Crystal record: Cs3RbC4O4 (Amm2)

Cs3RbC4O4 was derived from CsCO (I4/mmm) by replacing 25% of the Cs by Rb in an ordered pattern.

VASP relaxed the cell in HSE06, with PBE PAW potentials (C, O, Rb_sv, Cs_sv), a 520 eV cutoff, Gaussian smearing of 0.02 eV, 25% exact exchange screened at 0.2 1/Å, and energies, forces and stresses corrected to twice the k-points along each axis by r2SCAN's change. A copy was also relaxed with r2SCAN (VASP).

Computing times, on virtual CPUs of a shared AMD EPYC server
Method | k-points | One run
HSE06 (VASP) | 3×3×3 | 4.2 min on 12 CPUs
r2SCAN (VASP) | 5×5×5 | 5.3 min on 1 CPU
MS-B86bl (VASP) | 5×5×5 | 2.8 min on 2 CPUs
revTPSS (VASP) | 5×5×5 | 9.4 min on 1 CPU
RS-DDH (VASP) | 3×3×3 | 2.1 min on 16 CPUs
One run is the wall time to compute the 12-atom cell from scratch, at fixed geometry with those k-points, plus any analysis of its bands, orbitals and charges, which differs between methods. One run of RS-DDH (VASP) leaves out the run for its permittivity. Semilocal runs correct the energies, forces and stresses of HSE06 (VASP) for a coarse k-mesh, and a single run's time leaves them out.

A machine-learned potential finds that this structure, once disturbed, distorts and gains at least 5 meV per atom. The formation energy's elemental references include diamond-cubic C. The HSE06 k-mesh is coarse, which can put its gap about 0.05 eV off.

Property | Method and value
Band gap (eV) | HSE06 gives 3.47, r2SCAN gives 2.86
Formation energy (eV/atom) | HSE06 gives −0.851, r2SCAN gives −0.969
Volume per atom (Å³) | HSE06 gives 21.29, r2SCAN gives 20.93
Harmonic-mean electron mass (m_e) | r2SCAN gives 0.569

In HSE06 the gap is nearly direct in this ordered cell. The hybrid RS-DDH in the program VASP disagrees on the band gap, giving 4.73 eV. MS-B86bl in the program VASP disagrees on the volume per atom, giving 22.82 Å³.

At 0 K, the machine-learned potential MACE-MPA-0 finds it unstable, with imaginary vibration at the zone centre (down to 132i cm⁻¹).

The crystal is orthorhombic (Amm2). Its primitive cell in extended XYZ format, in Å:
12
Lattice="-4.3562 4.3562 0 -4.3573 -4.3573 0 2.1787 2.1787 6.729" pbc="T T T"
C 0 0 6.056
C -4.357 -0.001 6.145
C -2.178 2.178 0.645
C -2.179 -2.179 0.556
O 0 0 4.758
O -4.357 -0.001 4.85
O -2.178 2.178 1.941
O -2.179 -2.179 1.853
Rb 0 0 1.93
Cs -4.357 -0.001 1.884
Cs -2.178 2.178 4.877
Cs -2.179 -2.179 4.878